Trigonal GaAl6As5Sb2 from first principles

The starting structure is that of AlAs (F-43m), with 2/7 of the As replaced by Sb and 1/7 of the Al replaced by Ga in one ordered arrangement.

The geometry is from PBEsol (VASP, 450 eV cutoff) under symmetry constraints. Single-point runs followed with r2SCAN (VASP). Values from the machine-learned potential PET-OMat-S follow a separate relaxation.

Computing times, on virtual CPUs of a shared server
Method | k-points | One run
PBEsol (VASP) | 7×7×7 | 3.1 min on 8 CPUs
r2SCAN (VASP) | 7×7×7 | 28 min on 8 CPUs
PET-OMat-S | n/a | under 1 s on 1 CPU
One run is the wall time to compute the 14-atom cell from scratch, at fixed geometry with those k-points, plus any analysis of its bands, orbitals and charges, which differs between methods.

The crystal is trigonal (R3m). Its primitive cell in POSCAR format:
GaAl6As5Sb2
1.0
2.0568 -3.5625 0
2.0568 3.5625 0
2.0568 -1.1875 23.5359
Al Ga As Sb
6 1 5 2
Direct
0.9981 0.9991 0.0028
0.5731 0.2865 0.1404
0.1482 0.5741 0.2777
0.2859 0.1429 0.5712
0.8611 0.4306 0.7083
0.4232 0.7116 0.8652
0.7111 0.8555 0.4334
0.6429 0.3215 0.0357
0.2179 0.609 0.1731
0.3556 0.1778 0.4666
0.9308 0.4654 0.6037
0.068 0.034 0.898
0.7857 0.8928 0.3215
0.4984 0.7492 0.7523

Ga has 3 As at 2.50 and 1 Sb at 2.64 Å.

Property | PBEsol | PET-OMat-S | r2SCAN
Band gap (eV) | 0.12 | n/a | 0.52
Formation energy (eV/atom) | −0.295 | −0.337 | n/a
Volume per atom (Å³) | 24.64 | 25.42 | n/a
Bulk modulus (GPa) | n/a | 59 | n/a

The PBEsol gap is so narrow that the bands may be crossed or inverted.

At 0 K, PET-OMat-S finds no imaginary vibration in a supercell of 56 atoms.